Crystal record: PdNiCo2Sn4 (P-3m1)

This crystal was modelled from PdNiAu2Sn4 (P-3m1; itself made from NiAuSn2 by substitution) by replacing Au by Co.

PBEsol: plane-wave DFT (VASP), gave the structure
SevenNet-l3i5: machine-learned potential, relaxed for itself

Computing times, on virtual CPUs of a shared server
Method | k-points | One run
PBEsol (VASP) | 10×10×4 | 2.2 min on 4 CPUs
r2SCAN (VASP) | 10×10×4 | 17 min on 2 CPUs
SevenNet-l3i5 | n/a | under 1 s on 1 CPU
One run is the wall time to compute the 8-atom cell from scratch, at fixed geometry with those k-points, plus any analysis of its bands, orbitals and charges, which differs between methods.

The density of states is a broadened average over interpolated bands, and can be 20% or more from the value at the Fermi level itself. The properties listed below are for a state with no moment on Co or Ni.

data_PdNiCo2Sn4
_symmetry_space_group_name_H-M 'P-3m1'
_symmetry_Int_Tables_number 164
_cell_length_a 3.909
_cell_length_b 3.909
_cell_length_c 10.458
_cell_angle_alpha 90
_cell_angle_beta 90
_cell_angle_gamma 120
loop_
_atom_site_label
_atom_site_fract_x
_atom_site_fract_y
_atom_site_fract_z
Ni1 0 0 0.5
Pd1 0 0 0
Sn1 0.3333 0.6667 0.1438
Sn2 0.6667 0.3333 0.378
Co1 0 0 0.259

Property | PBEsol | SevenNet-l3i5
Formation energy (eV/atom) | −0.258 | −0.184
Volume per atom (Å³) | 17.30 | 18.15
Bulk modulus (GPa) | n/a | 117
Density of states at E_F (states/eV per atom) | 0.60 | n/a

It has no band gap in PBEsol.

At 0 K, SevenNet-l3i5 finds a vibration that is very soft or unstable.